Relaxed structures: CdZnSiO4

In CdZnSiO4, one Zn atom in 4 (3-fold site) was replaced by In, Sb or Au. All runs used one cell of 28 atoms, in which the atoms and the lattice relaxed.

CdZnSiO4 (Cm), relaxed in r2SCAN:
{"group": "Cm", "cell": {"a": 10.412, "b": 5.654, "c": 6.2, "beta": 120.91}, "sites": [["Cd", "2a", 0.1161, 0, 0.9007], ["Cd", "2a", 0.4853, 0, 0.9794], ["O", "2a", 0.2363, 0, 0.6721], ["O", "2a", 0.2376, 0.5, 0.6655], ["O", "2a", 0.2494, 0.5, 0.2858], ["O", "2a", 0.2571, 0, 0.3009], ["O", "4b", 0.0492, 0.2547, 0.2953], ["O", "4b", 0.4431, 0.2474, 0.6611], ["Si", "4b", 0.2462, 0.2537, 0.4893], ["Zn", "2a", 0.0061, 0.5, 0.5009], ["Zn", "2a", 0.435, 0.5, 0.3034]]}

CdZnSiO4 (Cm), relaxed in r2SCAN+D3(BJ)-ATM:
{"group": "Cm", "cell": {"a": 10.394, "b": 5.641, "c": 6.172, "beta": 120.82}, "sites": [["Cd", "2a", 0.1163, 0, 0.9006], ["Cd", "2a", 0.4854, 0, 0.9794], ["O", "2a", 0.2366, 0, 0.6731], ["O", "2a", 0.2377, 0.5, 0.667], ["O", "2a", 0.249, 0.5, 0.285], ["O", "2a", 0.2575, 0, 0.301], ["O", "4b", 0.0494, 0.2544, 0.2954], ["O", "4b", 0.443, 0.248, 0.661], ["Si", "4b", 0.2463, 0.2536, 0.4896], ["Zn", "2a", 0.0061, 0.5, 0.501], ["Zn", "2a", 0.434, 0.5, 0.3009]]}

CdZnSiO4 (Cm), relaxed in HSE06:
{"group": "Cm", "cell": {"a": 10.413, "b": 5.657, "c": 6.232, "beta": 121.34}, "sites": [["Cd", "2a", 0.1163, 0, 0.8993], ["Cd", "2a", 0.4846, 0, 0.9797], ["O", "2a", 0.236, 0, 0.6705], ["O", "2a", 0.2384, 0.5, 0.664], ["O", "2a", 0.2499, 0.5, 0.2876], ["O", "2a", 0.2556, 0, 0.3005], ["O", "4b", 0.0487, 0.256, 0.2949], ["O", "4b", 0.4436, 0.2461, 0.6628], ["Si", "4b", 0.2462, 0.2539, 0.4887], ["Zn", "2a", 0.0066, 0.5, 0.502], ["Zn", "2a", 0.4357, 0.5, 0.3038]]}

In substituting for Zn (3-fold site) in CdZnSiO4 (Cm), 1 in 4, relaxed in r2SCAN:
28
Lattice="0 -5.6723 0 -5.285 2.8361 0.1332 2.033 -2.8361 -11.1938" pbc="T T T"
O -1.382 -5.672 -9.583
O -1.424 -2.836 -9.639
O -3.529 -4.176 -9.482
O -3.529 -1.497 -9.482
In 0.552 -2.836 -8.924
Si -2.033 -4.262 -8.594
Si -2.033 -1.41 -8.594
Zn 0.723 -5.672 -8.168
O -0.532 -4.241 -7.656
O -0.532 -1.431 -7.656
O -2.722 0 -7.605
O -2.642 -2.836 -7.523
Cd -0.973 -2.836 -5.866
Cd -2.097 0 -5.482
O -0.387 -5.672 -3.86
O -2.539 -4.28 -3.788
O -0.39 -2.836 -3.761
O -2.539 -1.393 -3.788
Zn -3.776 -2.836 -3.597
Si -1.064 -4.274 -2.766
Si -1.064 -1.398 -2.766
Zn -3.649 0 -2.661
O -1.747 -2.836 -1.771
O -1.707 0 -1.843
O -4.814 -1.396 -1.75
O -4.814 1.396 -1.75
Cd -3.706 -2.836 -0.527
Cd -0.124 -2.836 -0.166

In substituting for Zn (3-fold site) in CdZnSiO4 (Cm), 1 in 4, relaxed in PBEsol:
28
Lattice="0 -5.6799 0 -5.2965 2.8399 0.0908 1.9499 -2.8399 -11.1025" pbc="T T T"
O -1.539 -2.84 -9.571
O 1.641 -7.017 -9.531
O -1.494 -5.68 -9.517
O 1.641 -4.343 -9.531
In 0.434 -2.84 -8.835
Si -2.163 -4.265 -8.531
Si -2.163 -1.415 -8.531
Zn 0.596 -5.68 -8.122
O -0.664 -4.254 -7.565
O -0.664 -1.426 -7.565
O -2.783 -2.84 -7.46
O -2.863 0 -7.544
Cd -1.126 -2.84 -5.799
Cd -2.048 0 -5.502
O -0.353 -5.68 -3.873
O -2.509 -4.278 -3.823
O -0.35 -2.84 -3.77
O -2.509 -1.402 -3.823
Zn -3.757 -2.84 -3.556
Si -1.037 -4.281 -2.78
Si -1.037 -1.399 -2.78
Zn -3.623 0 -2.696
O -1.692 0 -1.86
O -1.728 -2.84 -1.781
O -4.79 -1.4 -1.795
O -4.79 1.4 -1.795
Cd -3.704 -2.84 -0.548
Cd -0.109 -2.84 -0.174

In substituting for Zn (3-fold site) in CdZnSiO4 (Cm), 1 in 4, relaxed in r2SCAN+D3(BJ)-ATM:
28
Lattice="0 -5.6594 0 -5.2749 2.8297 0.1167 1.9953 -2.8297 -11.1462" pbc="T T T"
O -1.452 -2.83 -9.609
O -1.403 -5.659 -9.549
O -3.552 -4.167 -9.461
O -3.552 -1.492 -9.461
In 0.517 -2.83 -8.89
Si -2.063 -4.252 -8.566
Si -2.063 -1.407 -8.566
Zn 0.688 -5.659 -8.128
O -0.567 -4.233 -7.621
O -0.567 -1.427 -7.621
O -2.757 0 -7.582
O -2.674 -2.83 -7.498
Cd -0.999 -2.83 -5.839
Cd -2.099 0 -5.478
O -0.391 -5.659 -3.855
O -2.534 -4.267 -3.788
O -0.384 -2.83 -3.751
O -2.534 -1.393 -3.788
Zn -3.775 -2.83 -3.59
Si -1.064 -4.265 -2.762
Si -1.064 -1.395 -2.762
Zn -3.643 0 -2.667
O -1.747 -2.83 -1.769
O -4.805 -1.397 -1.762
O -1.71 0 -1.839
O -4.805 1.397 -1.762
Cd -3.7 -2.83 -0.532
Cd -0.126 -2.83 -0.17

Sb substituting for Zn (3-fold site) in CdZnSiO4 (Cm), 1 in 4, relaxed in r2SCAN:
28
Lattice="0 -5.5901 0 -5.2135 2.7951 0.0704 1.8819 -2.7951 -10.9756" pbc="T T T"
Sb -0.087 -2.795 -10.262
O 1.071 -6.989 -9.329
O 1.071 -4.192 -9.329
O -1.946 -2.795 -9.196
O -2.012 -5.59 -9.13
Zn -0.065 -5.59 -8.171
Si -2.67 -4.214 -8.126
Si -2.67 -1.376 -8.126
O -3.388 -2.795 -7.31
O -1.211 -4.231 -7.193
O -1.211 -1.359 -7.193
O -3.408 0 -7.18
Cd -0.111 -2.795 -6.014
Cd -1.78 0 -5.504
O 0.048 -5.59 -3.869
O -2.092 -4.235 -3.819
O 0.085 -2.795 -3.842
O -2.092 -1.355 -3.819
Zn -3.289 -2.795 -3.649
Si -0.633 -4.202 -2.827
Si -0.633 -1.388 -2.827
Zn -3.204 0 -2.647
O -1.344 -2.795 -1.899
O -1.283 0 -1.868
O -4.39 -1.363 -1.761
O -4.39 1.363 -1.761
Cd -3.304 -2.795 -0.471
Cd -0.038 -2.795 -0.1

Sb substituting for Zn (3-fold site) in CdZnSiO4 (Cm), 1 in 4, relaxed in PBEsol:
28
Lattice="0 -5.601 0 -5.2203 2.8005 0.0691 1.8824 -2.8005 -10.9201" pbc="T T T"
Sb -0.082 -2.801 -10.254
O 1.073 -6.997 -9.297
O 1.073 -4.205 -9.297
O -1.952 -2.801 -9.156
O -2.012 -5.601 -9.098
Zn -0.065 -5.601 -8.143
Si -2.675 -4.217 -8.094
Si -2.675 -1.384 -8.094
O -3.398 -2.801 -7.265
O -1.208 -4.243 -7.155
O -1.208 -1.358 -7.155
O -3.416 0 -7.144
Cd -0.112 -2.801 -5.999
Cd -1.787 0 -5.48
O 0.046 -5.601 -3.844
O -2.103 -4.248 -3.795
O 0.081 -2.801 -3.83
O -2.103 -1.353 -3.795
Zn -3.294 -2.801 -3.611
Si -0.634 -4.209 -2.808
Si -0.634 -1.393 -2.808
Zn -3.21 0 -2.63
O -1.349 -2.801 -1.878
O -1.285 0 -1.826
O -4.391 -1.363 -1.742
O -4.391 1.363 -1.742
Cd -3.315 -2.801 -0.457
Cd -0.038 -2.801 -0.091

Sb substituting for Zn (3-fold site) in CdZnSiO4 (Cm), 1 in 4, relaxed in r2SCAN+D3(BJ)-ATM:
28
Lattice="0 -5.5763 0 -5.2039 2.7881 0.0661 1.87 -2.7881 -10.9354" pbc="T T T"
Sb -0.098 -2.788 -10.236
O 1.059 -6.972 -9.297
O 1.059 -4.18 -9.297
O -1.954 -2.788 -9.165
O -2.017 -5.576 -9.104
Zn -0.073 -5.576 -8.146
Si -2.674 -4.202 -8.1
Si -2.674 -1.374 -8.1
O -3.393 -2.788 -7.278
O -1.215 -4.218 -7.17
O -1.215 -1.358 -7.17
O -3.41 0 -7.156
Cd -0.115 -2.788 -5.993
Cd -1.782 0 -5.488
O 0.045 -5.576 -3.859
O -2.089 -4.223 -3.807
O 0.088 -2.788 -3.829
O -2.089 -1.353 -3.807
Zn -3.287 -2.788 -3.642
Si -0.631 -4.191 -2.816
Si -0.631 -1.385 -2.816
Zn -3.198 0 -2.639
O -1.343 -2.788 -1.889
O -1.28 0 -1.856
O -4.381 -1.362 -1.756
O -4.381 1.362 -1.756
Cd -3.293 -2.788 -0.466
Cd -0.036 -2.788 -0.098

Sb substituting for Zn (3-fold site) in CdZnSiO4 (Cm), 1 in 4, relaxed in HSE06:
28
Lattice="0 -5.5914 0 -5.2161 2.7957 0.0854 1.9145 -2.7957 -10.9787" pbc="T T T"
Sb -0.058 -2.796 -10.243
O 1.106 -6.996 -9.335
O 1.106 -4.187 -9.335
O -1.91 -2.796 -9.191
O -1.985 -5.591 -9.12
Zn -0.039 -5.591 -8.17
Si -2.641 -4.217 -8.119
Si -2.641 -1.374 -8.119
O -3.356 -2.796 -7.311
O -1.189 -4.236 -7.181
O -1.189 -1.356 -7.181
O -3.382 0 -7.171
Cd -0.088 -2.796 -6.021
Cd -1.766 0 -5.494
O 0.055 -5.591 -3.86
O -2.088 -4.241 -3.813
O 0.081 -2.796 -3.844
O -2.088 -1.35 -3.813
Zn -3.279 -2.796 -3.64
Si -0.631 -4.204 -2.824
Si -0.631 -1.387 -2.824
Zn -3.201 0 -2.631
O -1.341 -2.796 -1.898
O -1.276 0 -1.864
O -4.394 -1.359 -1.741
O -4.394 1.359 -1.741
Cd -3.311 -2.796 -0.471
Cd -0.043 -2.796 -0.103

Au substituting for Zn (3-fold site) in CdZnSiO4 (Cm), 1 in 4, spin-polarized, relaxed in r2SCAN:
28
Lattice="0 -5.6279 0 -5.3183 2.8139 -0.1235 1.5083 -2.8139 -10.5982" pbc="T T T"
Au -0.301 -2.814 -9.468
O -2.138 -5.628 -9.056
O -2.291 -2.814 -9.127
O 1.059 -6.98 -9.013
O 1.059 -4.276 -9.013
Si -2.872 -4.215 -8.035
Si -2.872 -1.413 -8.035
Zn -0.171 -5.628 -7.94
O -1.406 -4.257 -7.101
O -3.585 -2.814 -7.134
O -1.406 -1.371 -7.101
O -3.593 0 -7.114
Cd -0.299 -2.814 -5.921
Cd -2.008 0 -5.426
O -0.216 -5.628 -3.815
O -2.384 -4.239 -3.764
Zn -3.639 -2.814 -3.778
O -2.384 -1.389 -3.764
O -0.217 -2.814 -3.738
Si -0.925 -4.234 -2.751
Si -0.925 -1.394 -2.751
Zn -3.503 0 -2.704
O -4.733 -1.393 -1.925
O -4.733 1.393 -1.925
O -1.624 -2.814 -1.764
O -1.586 0 -1.831
Cd -3.675 -2.814 -0.622
Cd -0.066 -2.814 -0.129

Au substituting for Zn (3-fold site) in CdZnSiO4 (Cm), 1 in 4, spin-polarized, relaxed in PBEsol:
28
Lattice="0 -5.6357 0 -5.3131 2.8178 -0.1208 1.5118 -2.8178 -10.5801" pbc="T T T"
Au -0.306 -2.818 -9.451
O -2.281 -2.818 -9.12
O 1.058 -6.988 -9.012
O -2.132 -5.636 -9.039
O 1.058 -4.284 -9.012
Si -2.87 -4.221 -8.019
Si -2.87 -1.414 -8.019
Zn -0.168 -5.636 -7.938
O -1.395 -4.266 -7.083
O -3.58 -2.818 -7.117
O -1.395 -1.37 -7.083
O -3.597 0 -7.094
Cd -0.305 -2.818 -5.908
Cd -2.004 0 -5.417
O -0.21 -5.636 -3.808
O -2.383 -4.247 -3.764
Zn -3.631 -2.818 -3.753
O -2.383 -1.388 -3.764
O -0.21 -2.818 -3.735
Si -0.921 -4.242 -2.745
Si -0.921 -1.394 -2.745
Zn -3.493 0 -2.693
O -4.717 -1.394 -1.913
O -4.717 1.394 -1.913
O -1.625 -2.818 -1.757
O -1.583 0 -1.815
Cd -3.67 -2.818 -0.614
Cd -0.063 -2.818 -0.133

Au substituting for Zn (3-fold site) in CdZnSiO4 (Cm), 1 in 4, spin-polarized, relaxed in r2SCAN+D3(BJ)-ATM:
28
Lattice="0 -5.6162 0 -5.3069 2.8081 -0.1308 1.4897 -2.8081 -10.5592" pbc="T T T"
Au -0.311 -2.808 -9.459
O -2.299 -2.808 -9.101
O 1.041 -6.966 -8.976
O -2.145 -5.616 -9.029
O 1.041 -4.267 -8.976
Si -2.877 -4.206 -8.009
Si -2.877 -1.41 -8.009
Zn -0.182 -5.616 -7.912
O -1.411 -4.245 -7.079
O -3.589 -2.808 -7.104
O -1.411 -1.371 -7.079
O -3.596 0 -7.088
Cd -0.305 -2.808 -5.9
Cd -2.01 0 -5.41
O -0.222 -5.616 -3.805
O -2.384 -4.228 -3.755
Zn -3.638 -2.808 -3.788
O -2.384 -1.388 -3.755
O -0.218 -2.808 -3.725
Si -0.927 -4.225 -2.74
Si -0.927 -1.391 -2.74
Zn -3.502 0 -2.7
O -4.728 -1.393 -1.923
O -4.728 1.393 -1.923
O -1.626 -2.808 -1.755
O -1.591 0 -1.821
Cd -3.66 -2.808 -0.627
Cd -0.065 -2.808 -0.126

Au substituting for Zn (3-fold site) in CdZnSiO4 (Cm), 1 in 4, spin-polarized, relaxed in HSE06:
28
Lattice="0 -5.6309 0 -5.3226 2.8155 -0.104 1.5487 -2.8155 -10.6102" pbc="T T T"
Au -0.255 -2.815 -9.398
O -2.102 -5.631 -9.06
O -2.252 -2.815 -9.125
O 1.101 -6.989 -9.035
O 1.101 -4.273 -9.035
Si -2.838 -4.216 -8.038
Si -2.838 -1.415 -8.038
Zn -0.133 -5.631 -7.933
O -1.378 -4.263 -7.094
O -3.552 -2.815 -7.141
O -1.378 -1.367 -7.094
O -3.562 0 -7.116
Cd -0.273 -2.815 -5.927
Cd -1.998 0 -5.422
O -0.208 -5.631 -3.81
O -2.38 -4.247 -3.761
Zn -3.629 -2.815 -3.76
O -2.38 -1.384 -3.761
O -0.221 -2.815 -3.743
Si -0.92 -4.238 -2.752
Si -0.92 -1.393 -2.752
Zn -3.496 0 -2.689
O -4.735 -1.388 -1.906
O -4.735 1.388 -1.906
O -1.623 -2.815 -1.765
O -1.575 0 -1.832
Cd -3.694 -2.815 -0.613
Cd -0.075 -2.815 -0.133
